Relaxed structures: Mn3Zn2Ga2

Films of Mn3Zn2Ga2 with (100) faces were cut to different thicknesses. Each has the bulk's composition, and bare surfaces. Indices refer to the conventional cell of the ordered crystal (C2/m). The in-plane lattice was held at the bulk's, and all atoms relaxed.

The (100) surface of Mn3Zn2Ga2 (C2/m), 4.5 Å film, spin-polarized, relaxed in PBEsol:
7
Lattice="5.8754 0 0 0 3.4979 0 0 0 16.7928" pbc="T T F"
Zn 4.743 0 6.629
Mn 3.072 1.749 7.317
Ga 1.308 0 7.581
Mn 5.411 1.749 8.396
Ga 3.637 0 9.212
Mn 1.874 1.749 9.476
Zn 0.203 0 10.164

The (100) surface of Mn3Zn2Ga2 (C2/m), 9.0 Å film, spin-polarized, relaxed in PBEsol:
14
Lattice="5.8754 0 0 0 3.4979 0 0 0 21.2746" pbc="T T F"
Zn 4.682 0 6.575
Mn 2.996 1.749 7.316
Ga 1.25 0 7.704
Mn 5.384 1.749 8.348
Ga 3.631 0 9.153
Mn 1.909 1.749 9.649
Zn 0.185 0 10.249
Zn 4.296 1.749 11.025
Mn 2.572 0 11.626
Ga 0.85 1.749 12.122
Mn 4.973 0 12.926
Ga 3.232 1.749 13.57
Mn 1.485 0 13.959
Zn 5.674 1.749 14.699

The (100) surface of Mn3Zn2Ga2 (C2/m), 13.4 Å film, spin-polarized, relaxed in PBEsol:
21
Lattice="5.8754 0 0 0 3.4979 0 0 0 25.7563" pbc="T T F"
Zn 4.661 0 6.592
Mn 2.972 1.749 7.332
Ga 1.223 0 7.723
Mn 5.362 1.749 8.358
Ga 3.605 0 9.164
Mn 1.877 1.749 9.663
Zn 0.162 0 10.274
Zn 4.277 1.749 11.009
Mn 2.533 0 11.643
Ga 0.817 1.749 12.214
Mn 4.946 0 12.878
Ga 3.199 1.749 13.542
Mn 1.484 0 14.114
Zn 5.615 1.749 14.747
Zn 3.854 0 15.482
Mn 2.14 1.749 16.094
Ga 0.411 0 16.592
Mn 4.53 1.749 17.399
Ga 2.793 0 18.034
Mn 1.045 1.749 18.424
Zn 5.231 0 19.165
